Magnetic moments of Zn2Co3NiO8 (R-3m)

The starting structure is that of Zn2CrFe3O8 (R-3m), with Fe replaced by Co, and Cr replaced by Ni.

VASP relaxed the atoms and the lattice in PBE+U, with PBE PAW potentials (O, Co, Ni_pv, Zn), a 520 eV cutoff, Gaussian smearing of 0.05 eV, U = 3.32 eV on Co d, U = 6.2 eV on Ni d and 5×5×5 k-points along the computed cell's own vectors. r2SCAN was run once at that geometry, with no U, from the same starting spins. The spins are collinear and spin–orbit coupling is left out, so no moment has an orbital part. An atom's moment is the part within a sphere round it, so the atoms' moments needn't add up to the cell's. In a test, such moments on V to Ni lay typically 0.2 to 0.4 μB from measured ordered moments. In a test, a search of spin orders like the one below ended with antiparallel spins for three in four known antiferromagnets, and with parallel ones for seven in eight ferromagnets.

Computing times, on virtual CPUs of a shared Intel Xeon server
Method | k-points | Work | Runs | Total CPU time
PBE+U (VASP) | 5×5×5 | 1 cell of 14 atoms, relaxed | 20 | 36 h
r2SCAN (VASP) | 5×5×5 | 1 cell of 14 atoms, fixed geometry | 1 | 15 min
A total includes any relaxation, mostly from another method's geometry, and further runs for band edges, spin states, other properties or references, whose cells and meshes can differ.

In a metal, r2SCAN tends to overstate moments. The PBE+U formation energy is against the pure elements, each relaxed by the same method but with no U on Co or Ni. It includes the fitted corrections of Wang et al. (2021) that the Materials Project uses: −0.687 eV for each O, −1.638 eV for each Co and −2.541 eV for each Ni. In a test on known compounds, such values lay typically 0.05 eV per atom from measured enthalpies, and over 0.18 in one case of ten. It doesn't show whether the crystal is stable against other compounds.

The crystal is trigonal (R-3m). Its 14-atom cell in extended XYZ format, in Å:
14
Lattice="2.8881 1.6674 4.7641 -2.8881 1.6674 4.7641 0 -3.3349 4.7641" pbc="T T T"
O 0 0 10.913
O -1.587 -0.916 8.213
O 1.587 -0.916 8.213
O 0 1.833 8.213
O 0 0 3.38
O 1.587 0.916 6.079
O -1.587 0.916 6.079
O 0 -1.833 6.079
Co 1.444 0.834 2.382
Co -1.444 0.834 2.382
Co 0 -1.667 2.382
Ni 0 0 0
Zn 0 0 5.376
Zn 0 0 8.916

Spin moments in μB, in the same order of atoms:
PBE+U: 0.00 −0.05 −0.05 −0.05 0.00 −0.05 −0.05 −0.05 −0.05 −0.05 −0.05 1.52 −0.01 −0.01
r2SCAN: 0.00 0.00 0.00 0.00 0.00 0.00 0.00 0.00 −0.06 −0.06 −0.06 1.16 0.00 0.00

Net spin moment of the 14-atom cell: PBE+U gives 1.00 μB, r2SCAN gives 1.00 μB
Formation energy: PBE+U gives −1.454 eV/atom
Volume: PBE+U gives 9.83 Å³ per atom

In PBE+U the state given has parallel spins, and no gap or one of under 0.1 eV. Its spins started with sizes of 0.6 μB on Co and 1 μB on Ni. The crystal was first relaxed from a start with parallel spins, and two other patterns of signs were then tried at that geometry. The first state is the one given. The nearest other had antiparallel spins that cancel, and lay 60 meV per atom of Ni above it. An order that wasn't tried may lie lower. The same was done from high starting moments on Co and Ni, which ended 106 meV per atom higher, with up to 3.0 μB on Co or Ni. The relaxation kept the symmetry of the atoms and their starting spins. Any distortions of under 0.02 Å were then averaged out.